Relaxed structures: RuPt2

In RuPt2, every Pt atom was replaced by Cu, Rh or Ir. Each began in the structure of RuPt2, and the atoms and the lattice relaxed within its symmetry.

RuPt2 (I4/mmm), relaxed in MS0 (VASP):
{"group": "I4/mmm", "cell": {"a": 2.701, "c": 11.724}, "sites": [["Pt", "4e", 0, 0, 0.3392], ["Ru", "2a", 0, 0, 0]]}

RuCu2 (I4/mmm), relaxed in MS0 (VASP):
{"group": "I4/mmm", "cell": {"a": 2.535, "c": 11.28}, "sites": [["Cu", "4e", 0, 0, 0.3297], ["Ru", "2a", 0, 0, 0]]}

RuRh2 (I4/mmm), relaxed in MS0 (VASP):
{"group": "I4/mmm", "cell": {"a": 2.669, "c": 11.371}, "sites": [["Rh", "4e", 0, 0, 0.3363], ["Ru", "2a", 0, 0, 0]]}

RuIr2 (I4/mmm), relaxed in r2SCAN (our DFT code):
{"group": "I4/mmm", "cell": {"a": 2.701, "c": 11.482}, "sites": [["Ir", "4e", 0, 0, 0.3358], ["Ru", "2a", 0, 0, 0]]}

RuIr2 (I4/mmm), relaxed in PBEsol (our DFT code):
{"group": "I4/mmm", "cell": {"a": 2.691, "c": 11.434}, "sites": [["Ir", "4e", 0, 0, 0.3358], ["Ru", "2a", 0, 0, 0]]}

RuIr2 (I4/mmm), relaxed in MS0 (VASP):
{"group": "I4/mmm", "cell": {"a": 2.679, "c": 11.391}, "sites": [["Ir", "4e", 0, 0, 0.3351], ["Ru", "2a", 0, 0, 0]]}

RuIr2 (I4/mmm), held on the lattice of RuPt2, relaxed in r2SCAN (our DFT code):
{"group": "I4/mmm", "cell": {"a": 2.73, "c": 11.818}, "sites": [["Ir", "4e", 0, 0, 0.336], ["Ru", "2a", 0, 0, 0]]}

RuIr2 (I4/mmm), held on the lattice of RuPt2, relaxed in PBEsol (our DFT code):
{"group": "I4/mmm", "cell": {"a": 2.718, "c": 11.734}, "sites": [["Ir", "4e", 0, 0, 0.336], ["Ru", "2a", 0, 0, 0]]}

RuIr2 (I4/mmm), held on the lattice of RuPt2, relaxed in MS0 (VASP):
{"group": "I4/mmm", "cell": {"a": 2.701, "c": 11.723}, "sites": [["Ir", "4e", 0, 0, 0.3352], ["Ru", "2a", 0, 0, 0]]}
